Relaxed structures: Ti3Pb

Biaxial strain was applied to Ti3Pb in the (0001) plane. Positive strain is tensile. The atoms and the rest of the lattice relaxed, so that the only stress is the imposed one.

Ti3Pb (P63/mmc), relaxed in RPBE (SIESTA):
{"group": "P6_3/mmc", "cell": {"a": 6.07, "c": 4.849}, "sites": [["Pb", "2d", "1/3", "2/3", 0.75], ["Ti", "6h", 0.1597, 0.3193, 0.25]]}

Ti3Pb (P63/mmc), +1.2% biaxial strain in the (0001) plane, relaxed in r2SCAN (VASP):
{"group": "P6_3/mmc", "cell": {"a": 6.027, "c": 4.762}, "sites": [["Pb", "2d", "1/3", "2/3", 0.75], ["Ti", "6h", 0.1611, 0.3221, 0.25]]}

Ti3Pb (P63/mmc), +1.2% biaxial strain in the (0001) plane, relaxed in PBEsol (VASP):
{"group": "P6_3/mmc", "cell": {"a": 5.974, "c": 4.702}, "sites": [["Pb", "2d", "1/3", "2/3", 0.75], ["Ti", "6h", 0.1602, 0.3204, 0.25]]}

Ti3Pb (P63/mmc), +2.4% biaxial strain in the (0001) plane, relaxed in r2SCAN (VASP):
{"group": "P6_3/mmc", "cell": {"a": 6.099, "c": 4.722}, "sites": [["Pb", "2d", "1/3", "2/3", 0.75], ["Ti", "6h", 0.1602, 0.3204, 0.25]]}

Ti3Pb (P63/mmc), +2.4% biaxial strain in the (0001) plane, relaxed in PBEsol (VASP):
{"group": "P6_3/mmc", "cell": {"a": 6.045, "c": 4.661}, "sites": [["Pb", "2d", "1/3", "2/3", 0.75], ["Ti", "6h", 0.1593, 0.3187, 0.25]]}

Ti3Pb (P63/mmc), +3.6% biaxial strain in the (0001) plane, relaxed in r2SCAN (VASP):
{"group": "P6_3/mmc", "cell": {"a": 6.17, "c": 4.68}, "sites": [["Pb", "2d", "1/3", "2/3", 0.75], ["Ti", "6h", 0.1592, 0.3184, 0.25]]}

Ti3Pb (P63/mmc), +3.6% biaxial strain in the (0001) plane, relaxed in PBEsol (VASP):
{"group": "P6_3/mmc", "cell": {"a": 6.116, "c": 4.618}, "sites": [["Pb", "2d", "1/3", "2/3", 0.75], ["Ti", "6h", 0.1583, 0.3167, 0.25]]}

Ti3Pb (P63/mmc), +3.6% biaxial strain in the (0001) plane, relaxed in RPBE (SIESTA):
{"group": "P6_3/mmc", "cell": {"a": 6.287, "c": 4.72}, "sites": [["Pb", "2d", "1/3", "2/3", 0.75], ["Ti", "6h", 0.1567, 0.3134, 0.25]]}

Ti3Pb (P63/mmc), +3.6% biaxial strain in the (0001) plane, other dimensions held, relaxed in r2SCAN (VASP):
{"group": "P6_3/mmc", "cell": {"a": 6.17, "c": 4.801}, "sites": [["Pb", "2d", "1/3", "2/3", 0.75], ["Ti", "6h", 0.1596, 0.3192, 0.25]]}

Ti3Pb (P63/mmc), +3.6% biaxial strain in the (0001) plane, other dimensions held, relaxed in PBEsol (VASP):
{"group": "P6_3/mmc", "cell": {"a": 6.116, "c": 4.743}, "sites": [["Pb", "2d", "1/3", "2/3", 0.75], ["Ti", "6h", 0.1587, 0.3174, 0.25]]}
